Relaxed structures: Ag6Al

Films of Ag6Al with (0001) faces were cut to different thicknesses. Each has the bulk's composition, and bare surfaces. Indices refer to the conventional cell of the ordered crystal (R-3). On the cubic axes of the simpler crystal in which Al and Ag aren't told apart, (0001) is of the type {111}. The in-plane lattice was held at the bulk's, and all atoms relaxed.

The (0001) surface of Ag6Al (R-3), 4.7 Å film, relaxed in r2SCAN:
14
Lattice="7.6307 0 0 -3.8154 6.6084 0 0 0 15.3694" pbc="T T F"
Ag 4.332 0.609 6.471
Ag -0.5 1.6 6.488
Ag 2.177 2.552 6.471
Ag 4.937 3.447 6.471
Ag 2.679 5.376 6.488
Ag -2.18 6.241 6.488
Al 0 4.406 6.705
Al 3.815 2.203 8.664
Ag 5.995 0.367 8.881
Ag 1.136 1.233 8.881
Ag -1.122 3.162 8.898
Ag 1.638 4.056 8.898
Ag 4.315 5.008 8.881
Ag -0.516 5.999 8.898

The (0001) surface of Ag6Al (R-3), 4.7 Å film, relaxed in PBEsol:
14
Lattice="7.551 0 0 -3.7755 6.5394 0 0 0 15.3694" pbc="T T F"
Ag 4.297 0.603 6.478
Ag -0.511 1.583 6.508
Ag 2.15 2.517 6.478
Ag 4.88 3.42 6.478
Ag 2.66 5.306 6.508
Ag -2.15 6.19 6.508
Al 0 4.36 6.714
Al 3.776 2.18 8.656
Ag 5.925 0.349 8.862
Ag 1.115 1.234 8.862
Ag -1.105 3.12 8.891
Ag 1.626 4.023 8.891
Ag 4.286 4.957 8.862
Ag -0.521 5.936 8.891

The (0001) surface of Ag6Al (R-3), 7.0 Å film, relaxed in r2SCAN:
21
Lattice="7.6307 0 0 -3.8154 6.6084 0 0 0 17.6981" pbc="T T F"
Ag -0.508 1.627 6.434
Ag 2.661 5.355 6.434
Ag -2.152 6.235 6.434
Ag 4.332 0.617 6.511
Ag 2.184 2.548 6.511
Ag 4.93 3.443 6.511
Al 0 4.406 6.62
Ag 6.009 0.349 8.811
Ag 1.113 1.23 8.811
Al 3.815 2.203 8.849
Ag 4.324 5.03 8.811
Ag -1.113 3.176 8.887
Ag 1.621 4.057 8.887
Ag -0.508 5.984 8.887
Al 0 0 11.078
Ag 2.701 0.963 11.187
Ag 5.447 1.857 11.187
Ag 3.299 3.788 11.187
Ag 0.508 2.779 11.264
Ag -1.663 4.779 11.264
Ag 1.155 5.659 11.264

The (0001) surface of Ag6Al (R-3), 7.0 Å film, relaxed in PBEsol:
21
Lattice="7.551 0 0 -3.7755 6.5394 0 0 0 17.6981" pbc="T T F"
Ag 4.292 0.613 6.528
Ag -0.512 1.605 6.472
Ag 2.16 2.516 6.528
Ag 4.874 3.411 6.528
Ag 2.642 5.293 6.472
Ag -2.13 6.181 6.472
Al 0 4.36 6.642
Ag 5.939 0.336 8.812
Ag 1.097 1.228 8.812
Al 3.776 2.18 8.849
Ag 4.29 4.976 8.812
Ag -1.097 3.132 8.886
Ag 1.612 4.024 8.886
Ag -0.515 5.923 8.886
Al 0 0 11.056
Ag 2.677 0.949 11.17
Ag 5.391 1.844 11.17
Ag 0.512 2.755 11.226
Ag 3.259 3.747 11.17
Ag -1.646 4.718 11.226
Ag 1.134 5.606 11.226

The (0001) surface of Ag6Al (R-3), 9.3 Å film, relaxed in r2SCAN:
28
Lattice="7.6307 0 0 -3.8154 6.6084 0 0 0 20.0267" pbc="T T F"
Ag 4.344 0.621 6.516
Ag -0.507 1.613 6.458
Ag 2.181 2.536 6.516
Ag 4.921 3.451 6.516
Ag 2.672 5.363 6.458
Ag -2.165 6.241 6.458
Al 0 4.406 6.581
Al 3.815 2.203 8.845
Ag -1.114 3.163 8.838
Ag 1.633 4.063 8.838
Ag -0.519 5.991 8.838
Ag 6.012 0.352 8.856
Ag 1.114 1.226 8.856
Ag 4.32 5.03 8.856
Al 0 0 11.181
Ag 2.701 0.976 11.171
Ag 5.435 1.851 11.171
Ag 0.519 2.82 11.189
Ag 3.31 3.781 11.171
Ag -1.633 4.749 11.189
Ag 1.114 5.648 11.189
Al 0 4.406 13.446
Ag -0.529 1.581 13.511
Ag 2.71 5.36 13.511
Ag -2.181 6.276 13.511
Ag 4.323 0.59 13.568
Ag 2.165 2.57 13.568
Ag 4.959 3.449 13.568

The (0001) surface of Ag6Al (R-3), 9.3 Å film, relaxed in PBEsol:
28
Lattice="7.551 0 0 -3.7755 6.5394 0 0 0 20.0267" pbc="T T F"
Ag 4.303 0.616 6.542
Ag -0.512 1.593 6.5
Ag 2.158 2.505 6.542
Ag 4.866 3.419 6.542
Ag 2.652 5.3 6.5
Ag -2.14 6.186 6.5
Al 0 4.36 6.615
Ag 5.943 0.34 8.863
Ag 1.099 1.222 8.863
Al 3.776 2.18 8.851
Ag -1.098 3.123 8.852
Ag 1.62 4.027 8.852
Ag 4.285 4.977 8.863
Ag -0.522 5.929 8.852
Al 0 0 11.176
Ag 2.677 0.958 11.164
Ag 5.383 1.84 11.164
Ag 0.522 2.79 11.174
Ag 3.266 3.742 11.164
Ag -1.62 4.692 11.174
Ag 1.098 5.596 11.174
Al 0 4.36 13.412
Ag 4.287 0.587 13.527
Ag -0.528 1.564 13.484
Ag 2.14 2.533 13.527
Ag 4.899 3.419 13.527
Ag 2.685 5.301 13.484
Ag -2.158 6.215 13.484

The (0001) surface of Ag6Al (R-3), 11.6 Å film, relaxed in r2SCAN:
35
Lattice="7.6307 0 0 -3.8154 6.6084 0 0 0 22.3554" pbc="T T F"
Ag -0.506 1.619 6.446
Ag 2.666 5.361 6.446
Ag -2.16 6.237 6.446
Ag 4.345 0.626 6.504
Ag 2.185 2.532 6.504
Ag 4.916 3.45 6.504
Al 0 4.406 6.583
Ag 6.012 0.331 8.84
Ag 1.096 1.236 8.84
Al 3.815 2.203 8.814
Ag -1.113 3.171 8.845
Ag 1.625 4.059 8.845
Ag 4.338 5.041 8.84
Ag -0.512 5.986 8.845
Ag 2.694 0.974 11.133
Ag 5.441 1.846 11.133
Ag 3.311 3.788 11.133
Al 0 0 11.178
Ag 0.504 2.82 11.222
Ag -1.625 4.762 11.222
Ag 1.121 5.635 11.222
Ag 4.328 0.622 13.511
Ag -0.522 1.567 13.515
Ag 2.19 2.55 13.511
Ag 4.928 3.437 13.511
Al 0 4.406 13.542
Ag 2.719 5.372 13.515
Ag -2.197 6.277 13.515
Al 3.815 2.203 15.773
Ag 5.976 0.371 15.91
Ag 1.149 1.248 15.91
Ag -1.101 3.158 15.851
Ag 1.63 4.076 15.851
Ag 4.321 4.989 15.91
Ag -0.53 5.982 15.851

The (0001) surface of Ag6Al (R-3), 11.6 Å film, relaxed in PBEsol:
35
Lattice="7.551 0 0 -3.7755 6.5394 0 0 0 22.3554" pbc="T T F"
Ag 4.303 0.62 6.541
Ag -0.51 1.598 6.501
Ag 2.161 2.503 6.541
Ag 4.863 3.417 6.541
Ag 2.647 5.299 6.501
Ag -2.137 6.182 6.501
Al 0 4.36 6.626
Al 3.776 2.18 8.839
Ag 5.945 0.325 8.859
Ag 1.084 1.228 8.859
Ag -1.099 3.132 8.867
Ag 1.613 4.022 8.867
Ag 4.297 4.986 8.859
Ag -0.514 5.925 8.867
Ag 2.67 0.957 11.142
Ag 5.387 1.834 11.142
Ag 3.269 3.748 11.142
Al 0 0 11.178
Ag 0.507 2.791 11.213
Ag -1.612 4.705 11.213
Ag 1.105 5.583 11.213
Ag 4.289 0.614 13.488
Ag -0.522 1.553 13.496
Ag 2.163 2.518 13.488
Ag 4.874 3.407 13.488
Al 0 4.36 13.516
Ag 2.691 5.311 13.496
Ag -2.169 6.215 13.496
Al 3.776 2.18 15.729
Ag -1.087 3.123 15.814
Ag 1.615 4.037 15.814
Ag -0.528 5.919 15.814
Ag 5.912 0.357 15.855
Ag 1.129 1.241 15.855
Ag 4.285 4.942 15.855
